Computed properties of Na2Ag8Te3Se3 (Pmm2)

Na2Ag8Te3Se3 was built from Cs2Ag8Te3Se3 (Pmm2; itself made from CsCu4Se3 by substitution) by replacing Cs by Na.

We optimised the atoms and lattice with plane-wave PBEsol, keeping the symmetry. For comparison we relaxed it with the machine-learned potential MACE-MPA-0.

Computing times, on virtual CPUs of a shared Intel Xeon (Granite Rapids) server
Method | k-points | One run
PBEsol | 7×3×4 | 4.3 min on 2 CPUs
MACE-MPA-0 | n/a | under 1 s on 1 CPU
One run is the wall time to compute the 16-atom cell from scratch, at fixed geometry with those k-points, plus any analysis of its bands, orbitals and charges, which differs between methods.

A machine-learned potential finds that this structure, once disturbed, distorts and gains at least 6 meV per atom. The density of states is a broadened average over interpolated bands, and can be 20% or more from the value at the Fermi level itself.

The crystal is orthorhombic (Pmm2). Its primitive cell in fractional coordinates:
a, b, c = 4.147, 10.662, 8.447 Å; α, β, γ = 90°, 90°, 90°
Se 0.5 0.3423 0.2432
Se 0.5 0.6577 0.2432
Se 0 0 0.015
Ag 0.5 0.8312 0.0072
Ag 0 0.1895 0.247
Ag 0 0.8105 0.247
Ag 0.5 0.1688 0.0072
Ag 0.5 0.8109 0.4926
Ag 0 0.1579 0.7552
Ag 0 0.8421 0.7552
Ag 0.5 0.1891 0.4926
Te 0.5 0.3372 0.7576
Te 0.5 0.6628 0.7576
Te 0 0 0.4841
Na 0 0.5 0.0283
Na 0 0.5 0.467

Method | Formation energy (eV/atom) | Volume per atom (Å³) | Density of states within 0.4 eV of E_F (states/eV per atom)
PBEsol | −0.195 | 23.34 | 0.32
MACE-MPA-0 | −0.253 | 25.00 | n/a

It has no band gap in PBEsol, and the states at the Fermi level are mainly Te p, Se p and Ag d.

At 0 K, MACE-MPA-0 finds a vibration that is very soft or unstable.